Computed properties of La2Au4Zn3Cd (C222)

This crystal was built from LaAu2Zn2 (I4/mmm) by replacing 25% of the Zn by Cd in an ordered pattern.

We optimised the atoms and lattice with plane-wave r2SCAN in our DFT code, keeping the symmetry. For comparison we relaxed it with PBEsol (our DFT code) and the machine-learned potential MACE-MPA-0.

Computing times, on virtual CPUs of a shared AMD EPYC server
Method | k-points | One run
r2SCAN (our DFT code) | 6×5×6 | 1.7 min on 1 CPU
PBEsol (our DFT code) | 6×5×6 | 69 s on 1 CPU
OFR2 (VASP) | 6×5×6 | not given
r2SCAN+D3(BJ)-ATM (our DFT code) | 6×5×6 | 70 s on 1 CPU
MACE-MPA-0 | n/a | under 1 s on 1 CPU
One run is the wall time to compute the 10-atom cell from scratch, at fixed geometry with those k-points, plus any analysis of its bands, orbitals and charges, which differs between methods.

The density of states is a broadened average over interpolated bands, and can be 20% or more from the value at the Fermi level itself.

data_La2Au4Zn3Cd
_symmetry_space_group_name_H-M 'C222'
_symmetry_Int_Tables_number 21
_cell_length_a 5.868
_cell_length_b 12.467
_cell_length_c 5.878
_cell_angle_alpha 90
_cell_angle_beta 90
_cell_angle_gamma 90
loop_
_atom_site_label
_atom_site_fract_x
_atom_site_fract_y
_atom_site_fract_z
Cd1 0 0 0.5
Zn1 0 0.5 0
Zn2 0 0.5 0.5
Zn3 0 0 0
La1 0.25 0.25 0.7443
Au1 0.262 0.1377 0.2358

Formation energy (eV/atom): r2SCAN gives −0.607, PBEsol gives −0.536, MACE-MPA-0 gives −0.554
Volume per atom (Å³): r2SCAN gives 21.50, PBEsol gives 20.86, MACE-MPA-0 gives 21.85
Bulk modulus (GPa): MACE-MPA-0 gives 72
Density of states within 0.4 eV of E_F (states/eV per atom): r2SCAN gives 0.52, PBEsol gives 0.52

It has no band gap in r2SCAN.

At 0 K, r2SCAN finds no imaginary vibration at the zone centre. Its r2SCAN energy of mixing from LaAu2Zn2 and LaAu2Cd2 in the I4/mmm structure is +10 meV/atom.